Mg4Pd6BiSb (C2/m)

This crystal was modelled from Mg2Pd3Sb (P-3m1) by replacing 50% of the Sb by Bi in an ordered pattern.

How was it computed?
Structure relaxed by r2SCAN in the program VASP. Relaxed separately: the machine-learned potential MACE-MPA-0 and GAM (VASP).

Computing times, on virtual CPUs of a shared Intel Xeon server
Method | k-points | One run
r2SCAN (VASP) | 7×7×7 | 3.4 min on 6 CPUs
GAM (VASP) | 7×7×7 | 2.3 min on 4 CPUs
MACE-MPA-0 | n/a | under 1 s on 1 CPU
One run is the wall time to compute the 12-atom cell from scratch, at fixed geometry with those k-points, plus any analysis of its bands, orbitals and charges, which differs between methods.

GAM is a nonseparable gradient functional of the Minnesota family, made for molecules, including those with transition metals. The density of states is a broadened average over interpolated bands, and can be 20% or more from the value at the Fermi level itself.

Where are the atoms?
data_Mg4Pd6BiSb
_symmetry_space_group_name_H-M 'C2/m'
_symmetry_Int_Tables_number 12
_cell_length_a 13.745
_cell_length_b 4.588
_cell_length_c 7.948
_cell_angle_alpha 90
_cell_angle_beta 125.32
_cell_angle_gamma 90
loop_
_atom_site_label
_atom_site_fract_x
_atom_site_fract_y
_atom_site_fract_z
Mg1 0.8301 0 0.1649
Mg2 0.3289 0 0.6611
Pd1 0.2435 0 0.2412
Pd2 0.0892 0 0.4106
Pd3 0.4131 0 0.0697
Bi1 0 0.5 0.5
Sb1 0 0 0

What does the calculation predict?
Property | r2SCAN | MACE-MPA-0 | GAM
Formation energy (eV/atom) | −0.600 | −0.615 | −0.563
Volume per atom (Å³) | 17.04 | 17.35 | 17.88
Bulk modulus (GPa) | n/a | 90 | n/a
Density of states within 0.4 eV of E_F (states/eV per atom) | 0.33 | n/a | 0.35

It has no band gap in r2SCAN.

What is known of its stability?
At 0 K, MACE-MPA-0 finds no imaginary vibration in a supercell of 24 atoms.